Ni3Cu3Sn2 (R-3m)

The starting structure is that of Cu3Sn (Fm-3m), with half of the Cu replaced by Ni in one ordered arrangement.

PBE: plane-wave DFT (VASP), gave the structure
MACE-MPA-0: machine-learned potential, relaxed for itself
PBEsol: plane-wave DFT (our DFT code), relaxed for itself

Computing times, on virtual CPUs of a shared Intel Xeon (Granite Rapids) server
Method | k-points | One run
PBE (VASP) | 10×10×10 | not given
PBEsol (our DFT code) | 10×10×10 | 2.8 min on 1 CPU
r2SCAN (our DFT code) | 10×10×10 | 4.8 min on 1 CPU
MACE-MPA-0 | n/a | under 1 s on 1 CPU
One run is the wall time to compute the 8-atom cell from scratch, at fixed geometry with those k-points, plus any analysis of its bands, orbitals and charges, which differs between methods.

A machine-learned potential finds that this structure, once disturbed, distorts and gains at least 33 meV per atom. The density of states is a broadened average over interpolated bands, and can be 20% or more from the value at the Fermi level itself. The properties listed below are for a state with no moment on Ni.

data_Ni3Cu3Sn2
_symmetry_space_group_name_H-M 'R-3m'
_symmetry_Int_Tables_number 166
_cell_length_a 4.25
_cell_length_b 4.25
_cell_length_c 21.097
_cell_angle_alpha 90
_cell_angle_beta 90
_cell_angle_gamma 120
loop_
_atom_site_label
_atom_site_fract_x
_atom_site_fract_y
_atom_site_fract_z
Ni1 0 0 0
Ni2 0 0 0.1245
Cu1 0 0 0.3729
Cu2 0 0 0.5
Sn1 0 0 0.2472

At 0 K, MACE-MPA-0 finds almost no stiffness against one strain.

Method | Formation energy (eV/atom) | Volume per atom (Å³) | Density of states at E_F (states/eV per atom)
PBE | −0.062 | 13.75 | 0.43
MACE-MPA-0 | −0.062 | 13.60 | n/a
PBEsol | −0.089 | 13.07 | 0.41

It has no band gap in PBE.